Computed properties of LiCa2NTe (P4/mmm)

The starting structure is a calculated one from the Alexandria database (agm001650738).

How was it computed?
We optimised the atoms and lattice with plane-wave r2SCAN in VASP, keeping the symmetry. We then ran the hybrid HSE06 (VASP) on the result.

Computing times, on virtual CPUs of a shared Intel Xeon server
Method | k-points | One run
r2SCAN (VASP) | 6×6×6 | 85 s on 1 CPU
LAK (VASP) | 6×6×6 | 1.8 min on 1 CPU
HLE17 (VASP) | 6×6×6 | 13 min on 1 CPU
HSE06 (VASP) | 3×3×4 | 2.6 min on 1 CPU
HSEsol (VASP) | 3×3×4 | 2.6 min on 1 CPU
One run is the wall time to compute the 5-atom cell from scratch, at fixed geometry with those k-points, plus any analysis of its bands, orbitals and charges, which differs between methods.

Spin-orbit coupling is left out of the gap, though the crystal holds Te. A mobility here is the drift mobility that phonons alone allow, with no impurities, defects or alloy disorder; a Hall mobility can be 0.6 to 2 times that. It is from the Boltzmann equation at the r2SCAN geometry, with bands fitted to a separate HSE06 run and spin–orbit coupling added. The phonons and couplings are PBEsol's, as the program for them takes no meta-GGA. The phonons are adjusted to match the speeds of sound and zone-centre vibrations of r2SCAN (VASP), and PBEsol's permittivity is lowered by a rule tuned to measured ones. In tests with r2SCAN the mobility was 0.7 to 1.2 times the highest measured one for the purest crystals (Si, Ge, GaAs and InP). Across 33 crystals this ratio was typically 1.3, as it was with PBEsol, and between 0.8 and 5 in four cases out of five. A change of under about 10% can be numerical.

What does the calculation predict?
Property | Method and value
Band gap (eV) | r2SCAN gives 0.72, HSE06 gives 1.35
Formation energy (eV/atom) | r2SCAN gives −1.282
Volume per atom (Å³) | r2SCAN gives 20.39
Electron mobility at 300 K (mean over directions), in cm²/(V s) | r2SCAN gives 125.0

In r2SCAN the gap is direct; the valence edge is mainly N p; the conduction edge is mainly Ca d. Local-orbital PBEsol+D3 in the program SIESTA disagrees on the band gap, giving 0.24 eV. PBEsol in the program Quantum ESPRESSO disagrees on the band gap, giving 0.26 eV.

What is known of its stability?
At 0 K, r2SCAN finds no imaginary vibration at the zone centre.

Where are the atoms?
The crystal is tetragonal (P4/mmm). Its primitive cell in POSCAR format:
LiCa2NTe
1.0
4.8876 0 0
0 4.8876 0
0 0 4.2685
Li N Ca Te
1 1 2 1
Direct
0 0 0
0 0 0.5
0 0.5 0.5
0.5 0 0.5
0.5 0.5 0